Relaxed structures: Ga2AlAs3

Films of Ga2AlAs3 with (010) faces were cut to different thicknesses. Each has the bulk's composition, and bare surfaces. Indices refer to the conventional cell of the ordered crystal (Cm). On the cubic axes of the simpler crystal in which Al and Ga aren't told apart, (010) is of the type {110}. The in-plane lattice was held at the bulk's, and all atoms relaxed.

The (010) surface of Ga2AlAs3 (Cm), 6.0 Å film, relaxed in PBEsol (GPAW):
12
Lattice="6.9655 0 0 -2.3205 6.5686 0 0 0 17.0284" pbc="T T F"
As 5.835 0.803 6.261
As 1.189 4.083 6.261
Al -0.978 3.156 6.899
Ga 1.341 6.442 6.877
Ga 6.744 0.164 8.514
As 2.151 0.942 8.514
Ga 2.094 3.439 8.514
As 4.473 4.227 8.514
Al -0.978 3.156 10.129
Ga 1.341 6.442 10.152
As 5.835 0.803 10.767
As 1.189 4.083 10.767

The (010) surface of Ga2AlAs3 (Cm), 12.1 Å film, relaxed in PBEsol (GPAW):
24
Lattice="6.9655 0 0 -2.3205 6.5686 0 0 0 23.062" pbc="T T F"
As 5.876 0.772 6.247
As 1.233 4.056 6.25
Al -0.879 3.086 6.994
Ga 1.431 6.38 6.967
Ga 6.869 0.069 8.407
Ga 2.228 3.351 8.41
As 2.234 0.883 8.543
As 4.559 4.167 8.543
As 5.744 0.873 10.48
As 1.09 4.146 10.479
Ga 3.413 0.049 10.568
Al 5.723 3.339 10.567
Al 6.883 0.055 12.495
Ga 2.253 3.333 12.494
As 2.25 0.861 12.583
As 4.583 4.157 12.582
As 5.719 0.883 14.519
As 1.074 4.167 14.519
Ga 3.388 0.067 14.652
Ga 5.709 3.353 14.655
Ga 2.592 3.095 16.095
Al -2.039 6.37 16.069
As 2.393 0.771 16.812
As 4.716 4.056 16.815

The (010) surface of Ga2AlAs3 (Cm), 18.1 Å film, relaxed in PBEsol (GPAW):
36
Lattice="6.9655 0 0 -2.3205 6.5686 0 0 0 29.0956" pbc="T T F"
As 5.906 0.751 6.253
As 1.262 4.036 6.254
Al -0.855 3.069 6.987
Ga 1.458 6.361 6.962
Ga 6.893 0.053 8.42
Ga 2.249 3.336 8.421
As 2.259 0.867 8.533
As 4.582 4.15 8.532
Ga 3.442 0.03 10.549
As 5.773 0.852 10.499
Al 5.751 3.318 10.547
As 1.117 4.127 10.496
Al 6.912 0.035 12.524
As 2.266 0.854 12.547
Ga 2.273 3.318 12.524
As 4.595 4.145 12.545
Ga 3.444 0.032 14.548
As 5.767 0.85 14.548
Ga 5.759 3.313 14.548
As 1.116 4.137 14.548
As 2.266 0.854 16.548
Al 6.912 0.035 16.571
Ga 2.273 3.318 16.572
As 4.595 4.145 16.55
Ga 3.442 0.03 18.547
Al 5.751 3.318 18.549
As 5.773 0.852 18.597
As 1.117 4.127 18.6
As 2.259 0.867 20.563
As 4.582 4.15 20.563
Ga 6.893 0.053 20.676
Ga 2.249 3.336 20.674
Al -0.855 3.069 22.109
Ga 1.458 6.361 22.134
As 5.906 0.751 22.843
As 1.262 4.036 22.842
